Relaxed structures: PbCd3Se2S2

Shear strain was applied to PbCd3Se2S2 between [001] and [010]. The strain is the decrease of the right angle between them, in hundredths of a radian. Indices refer to the conventional cell of the ordered crystal (C2). Only the atoms relaxed in the strained cells.

PbCd3Se2S2 (C2), relaxed in PBEsol:
{"group": "C2", "cell": {"a": 13.366, "b": 5.865, "c": 6.227, "beta": 112.53}, "sites": [["Cd", "2a", 0, 0.0042, 0], ["Cd", "4c", 0.2474, 0.0082, 0.7538], ["Pb", "2b", 0, 0.4441, 0.5], ["S", "4c", 0.1403, 0.2432, 0.9286], ["Se", "4c", 0.1246, 0.7744, 0.3754]]}

PbCd3Se2S2 (C2), +1.5% shear strain between [001] and [010], relaxed in PBEsol:
8
Lattice="-2.5394 2.9135 -6.1726 3.644 -2.9052 -6.173 -3.688 -2.9602 6.173" pbc="T T T"
Cd -2.576 -2.928 -6.173
Pb 0.572 -0.324 -6.149
S -1.417 -1.512 -4.453
Cd 0.205 -2.882 -3.112
Cd -2.812 0.028 -3.047
S -1.204 -4.452 -1.744
Se -4.533 -1.375 -1.545
Se -1.705 -1.319 1.532

PbCd3Se2S2 (C2), +1.5% shear strain between [001] and [010], relaxed in r2SCAN:
8
Lattice="-2.5461 2.9175 -6.2346 3.7091 -2.9093 -6.2577 -3.7537 -2.9643 6.2579" pbc="T T T"
Cd -2.583 -2.941 -6.234
Pb 0.601 -0.336 -6.223
S -1.422 -1.508 -4.499
Cd 0.219 -2.885 -3.147
Cd -2.832 0.03 -3.074
S -1.207 -4.45 -1.758
Se -4.569 -1.375 -1.539
Se -1.741 -1.319 1.548

PbCd3Se2S2 (C2), +3% shear strain between [001] and [010], relaxed in PBEsol:
8
Lattice="-2.5174 2.8943 -6.1727 3.622 -2.8777 -6.173 -3.71 -2.9877 6.173" pbc="T T T"
Cd -2.589 -2.947 -6.172
Pb 0.592 -0.319 -6.125
S -1.434 -1.517 -4.466
Cd 0.171 -2.882 -3.104
Cd -2.824 0.006 -3.041
S -1.246 -4.466 -1.755
Se -4.538 -1.427 -1.551
Se -1.711 -1.313 1.525

PbCd3Se2S2 (C2), +3% shear strain between [001] and [010], relaxed in r2SCAN:
8
Lattice="-2.5239 2.8983 -6.2346 3.6869 -2.8817 -6.2576 -3.7759 -2.9918 6.2579" pbc="T T T"
Cd -2.597 -2.961 -6.234
Pb 0.62 -0.332 -6.2
S -1.44 -1.514 -4.511
Cd 0.185 -2.884 -3.14
Cd -2.842 0.009 -3.067
S -1.249 -4.463 -1.768
Se -4.575 -1.426 -1.545
Se -1.748 -1.315 1.541

PbCd3Se2S2 (C2), +4.5% shear strain between [001] and [010], relaxed in PBEsol:
8
Lattice="-2.4954 2.8751 -6.1727 3.6 -2.8503 -6.173 -3.732 -3.0152 6.173" pbc="T T T"
Cd -2.604 -2.968 -6.172
Pb 0.611 -0.316 -6.102
S -1.452 -1.522 -4.479
Cd 0.137 -2.879 -3.097
Cd -2.834 -0.013 -3.035
S -1.287 -4.478 -1.766
Se -4.542 -1.477 -1.557
Se -1.718 -1.309 1.517

PbCd3Se2S2 (C2), +4.5% shear strain between [001] and [010], relaxed in r2SCAN:
8
Lattice="-2.5016 2.8791 -6.2347 3.6646 -2.8542 -6.2575 -3.7982 -3.0194 6.258" pbc="T T T"
Cd -2.611 -2.981 -6.233
Pb 0.638 -0.327 -6.178
S -1.458 -1.521 -4.523
Cd 0.152 -2.883 -3.132
Cd -2.852 -0.01 -3.062
S -1.292 -4.474 -1.777
Se -4.58 -1.476 -1.552
Se -1.754 -1.311 1.533
